Relaxed structures: W2MoS6O3

In W2MoS6O3, every Mo atom was replaced by Cr, Se, Te or Re. Each began in the structure of W2MoS6O3, and the atoms and the lattice relaxed within its symmetry.

W2CrS6O3 (Cmmm), held on the lattice of W2MoS6O3, relaxed in PBEsol (VASP) (doubtful):
{"group": "Cmmm", "cell": {"a": 9.111, "b": 15.79, "c": 3.771}, "sites": [["Cr", "2b", 0, 0.5, 0], ["O", "2c", 0, 0.5, 0.5], ["O", "4f", 0.25, 0.25, 0.5], ["S", "4i", 0, 0.2117, 0], ["S", "8p", 0.1686, 0.3918, 0], ["W", "4e", 0.25, 0.25, 0]]}
